Relaxed structures: HfZrS4

In HfZrS4, one S atom in 16 (next to 3 Hf) was replaced by Se or Sb. All runs used one cell of 24 atoms, in which the atoms and the lattice relaxed.

HfZrS4 (P-3m1), relaxed in r2SCAN+D3(BJ) (VASP):
{"group": "P-3m1", "cell": {"a": 3.647, "c": 11.69}, "sites": [["Hf", "1b", 0, 0, 0.5], ["S", "2d", "1/3", "2/3", 0.1241], ["S", "2d", "1/3", "2/3", 0.6215], ["Zr", "1a", 0, 0, 0]]}

Se substituting for S (next to 3 Hf) in HfZrS4 (P-3m1), 1 in 16, relaxed in r2SCAN+D3(BJ) (VASP):
{"group": "P3m1", "cell": {"a": 7.309, "c": 11.755}, "sites": [["Hf", "1b", "1/3", "2/3", 0.5015], ["Hf", "3d", 0.3356, 0.1678, 0.5029], ["S", "1a", 0, 0, 0.8762], ["S", "1c", "2/3", "1/3", 0.1227], ["S", "1c", "2/3", "1/3", 0.6235], ["S", "3d", 0, 0.5, 0.3816], ["S", "3d", 0.1663, 0.3325, 0.6223], ["S", "3d", 0.167, 0.3341, 0.122], ["S", "3d", 0.5002, 0.0005, 0.8757], ["Se", "1a", 0, 0, 0.3666], ["Zr", "1b", "1/3", "2/3", 0.9984], ["Zr", "3d", 0.3334, 0.1667, 0.9992]]}

Se substituting for S (next to 3 Hf) in HfZrS4 (P-3m1), 1 in 16, relaxed in PBE+D3(BJ) (GPAW):
{"group": "P3m1", "cell": {"a": 7.258, "c": 11.509}, "sites": [["Hf", "1b", "1/3", "2/3", 0.5011], ["Hf", "3d", 0.3354, 0.1677, 0.503], ["S", "1a", 0, 0, 0.8726], ["S", "1c", "2/3", "1/3", 0.1264], ["S", "1c", "2/3", "1/3", 0.6287], ["S", "3d", 0.1664, 0.3328, 0.6274], ["S", "3d", 0.167, 0.334, 0.1257], ["S", "3d", 0.5001, 0.0001, 0.3763], ["S", "3d", 0.5002, 0.0003, 0.8722], ["Se", "1a", 0, 0, 0.3611], ["Zr", "1b", "1/3", "2/3", 0.9987], ["Zr", "3d", 0.3335, 0.1668, 0.9992]]}

Sb substituting for S (next to 3 Hf) in HfZrS4 (P-3m1), 1 in 16, spin-polarized, relaxed in r2SCAN+D3(BJ) (VASP):
{"group": "P3m1", "cell": {"a": 7.286, "c": 11.976}, "sites": [["Hf", "1b", "1/3", "2/3", 0.5019], ["Hf", "3d", 0.3372, 0.1686, 0.5116], ["S", "1a", 0, 0, 0.8746], ["S", "1c", "2/3", "1/3", 0.1179], ["S", "1c", "2/3", "1/3", 0.6288], ["S", "3d", 0.0018, 0.5009, 0.875], ["S", "3d", 0.1656, 0.3313, 0.118], ["S", "3d", 0.1674, 0.3348, 0.6253], ["S", "3d", 0.5006, 0.0012, 0.3865], ["Sb", "1a", 0, 0, 0.3429], ["Zr", "1b", "1/3", "2/3", 0.9997], ["Zr", "3d", 0.3342, 0.1671, 0.995]]}

Sb substituting for S (next to 3 Hf) in HfZrS4 (P-3m1), 1 in 16, spin-polarized, relaxed in PBE+D3(BJ) (GPAW):
{"group": "P3m1", "cell": {"a": 7.228, "c": 11.616}, "sites": [["Hf", "1b", "1/3", "2/3", 0.5], ["Hf", "3d", 0.3378, 0.1689, 0.5097], ["S", "1a", 0, 0, 0.8701], ["S", "1c", "2/3", "1/3", 0.123], ["S", "1c", "2/3", "1/3", 0.6339], ["S", "3d", 0.0056, 0.5028, 0.8723], ["S", "3d", 0.1634, 0.3267, 0.1255], ["S", "3d", 0.1677, 0.3354, 0.6297], ["S", "3d", 0.5008, 0.0017, 0.3783], ["Sb", "1a", 0, 0, 0.3359], ["Zr", "1b", "1/3", "2/3", 0.006], ["Zr", "3d", 0.3347, 0.1673, 0.9948]]}
